Relaxed structures: Cs4IrPtF12

One point defect at a time was put into Cs4IrPtF12: Cs vacancy (site 2 of 2); H interstitial. The perfect cell has 36 atoms. Its lattice was held, and the atoms relaxed.

A neutral Cs vacancy (site 2 of 2) in Cs4IrPtF12 (P-3m1), 36-atom cell, spin-polarized, relaxed in PBE:
35
Lattice="6.3476 0 0 -3.1738 5.4972 0 0 0 21.0136" pbc="T T T"
F 1.374 0.797 0.877
F 4.968 0.797 0.877
F 3.171 3.909 0.877
Cs 0 3.665 2.164
F 0.002 1.602 4.264
F -1.783 4.694 4.264
F 1.788 4.694 4.264
Pt -3.172 5.496 5.378
F 1.388 0.799 6.522
F 4.963 0.799 6.522
Cs 0.002 3.663 6.494
F 3.176 3.895 6.522
Cs 3.176 1.831 8.663
F 0.002 1.611 9.535
F -1.776 4.69 9.536
F 1.78 4.69 9.535
Ir -3.172 5.496 10.618
F 1.399 0.807 11.717
F 4.951 0.807 11.715
F 3.175 3.883 11.717
Cs 0.001 3.664 12.061
Cs 3.173 1.833 14.266
F -0.001 1.649 14.639
F -1.746 4.673 14.64
F 1.745 4.673 14.639
Pt -0.001 0.001 15.721
F 1.426 0.825 16.801
F 4.92 0.825 16.8
F 3.173 3.85 16.801
Cs -0.001 3.666 17.212
Cs 3.171 1.834 19.476
F -0.003 1.602 19.698
F -1.791 4.699 19.698
F 1.785 4.698 19.698
Ir 6.345 0.002 20.806

A neutral H interstitial in Cs4IrPtF12 (P-3m1), 36-atom cell, spin-polarized, relaxed in PBE:
37
Lattice="6.3476 0 0 -3.1738 5.4972 0 0 0 21.0136" pbc="T T T"
F 1.433 0.952 1.102
F 4.927 0.957 1.077
F 3.183 3.968 1.093
Cs 0.009 3.795 1.23
Cs 3.136 1.995 3.435
F 1.799 4.922 3.964
F -0.02 1.825 4.446
F -1.791 4.887 4.399
Pt 6.156 0.083 5.343
F 2.844 3.833 6.234
F 4.605 0.818 6.317
F 1.002 0.748 6.847
Cs -0.169 3.792 6.797
H 0.433 0.912 8.001
F 0.071 1.242 8.928
Cs 3.285 1.642 9.303
F -1.657 4.288 9.367
F 1.774 4.271 9.41
Ir 3.24 5.198 10.426
F 1.501 0.662 11.436
F 5.005 0.659 11.47
F 3.245 3.716 11.722
Cs 0.077 3.564 12.128
Cs 3.239 1.799 14.276
F 0.065 1.62 14.63
F -1.68 4.647 14.685
F 1.809 4.646 14.676
Pt -3.113 5.491 15.746
F 1.481 0.839 16.818
F 4.98 0.839 16.807
F 3.23 3.864 16.857
Cs 0.051 3.692 17.31
Cs 3.194 1.931 19.476
F 0.016 1.767 19.879
F -1.736 4.79 19.897
F 1.761 4.788 19.882
Ir 0.01 0.121 20.992
